Relaxed structures: La2FeAlO6

Biaxial strain was applied to La2FeAlO6 in the (0001) plane. Positive strain is tensile. The atoms and the rest of the lattice relaxed, so that the only stress is the imposed one.

La2FeAlO6 (R-3), -1% biaxial strain in the (0001) plane, spin-polarized, relaxed in PBEsol (VASP):
{"group": "R-3", "cell": {"a": 5.31, "c": 13.094}, "sites": [["Al", "3b", 0, 0, 0.5], ["Fe", "3a", 0, 0, 0], ["La", "6c", 0, 0, 0.25], ["O", "18f", 0.002, 0.5358, 0.2493]]}

La2FeAlO6 (R-3), -0.5% biaxial strain in the (0001) plane, spin-polarized, relaxed in PBEsol (VASP):
{"group": "R-3", "cell": {"a": 5.336, "c": 13.044}, "sites": [["Al", "3b", 0, 0, 0.5], ["Fe", "3a", 0, 0, 0], ["La", "6c", 0, 0, 0.2499], ["O", "18f", 0.0023, 0.5386, 0.2494]]}

La2FeAlO6 (R-3), +0.5% biaxial strain in the (0001) plane, spin-polarized, relaxed in PBEsol (VASP):
{"group": "R-3", "cell": {"a": 5.39, "c": 12.949}, "sites": [["Al", "3b", 0, 0, 0.5], ["Fe", "3a", 0, 0, 0], ["La", "6c", 0, 0, 0.2495], ["O", "18f", 0.0027, 0.5435, 0.2496]]}

La2FeAlO6 (R-3), +1% biaxial strain in the (0001) plane, spin-polarized, relaxed in PBEsol (VASP):
{"group": "R-3", "cell": {"a": 5.417, "c": 12.901}, "sites": [["Al", "3b", 0, 0, 0.5], ["Fe", "3a", 0, 0, 0], ["La", "6c", 0, 0, 0.2492], ["O", "18f", 0.0028, 0.5457, 0.2497]]}

La2FeAlO6 (R-3), +1% biaxial strain in the (0001) plane, other dimensions held, spin-polarized, relaxed in PBEsol (VASP):
{"group": "R-3", "cell": {"a": 5.417, "c": 12.996}, "sites": [["Al", "3b", 0, 0, 0.5], ["Fe", "3a", 0, 0, 0], ["La", "6c", 0, 0, 0.2494], ["O", "18f", 0.0027, 0.5456, 0.2496]]}
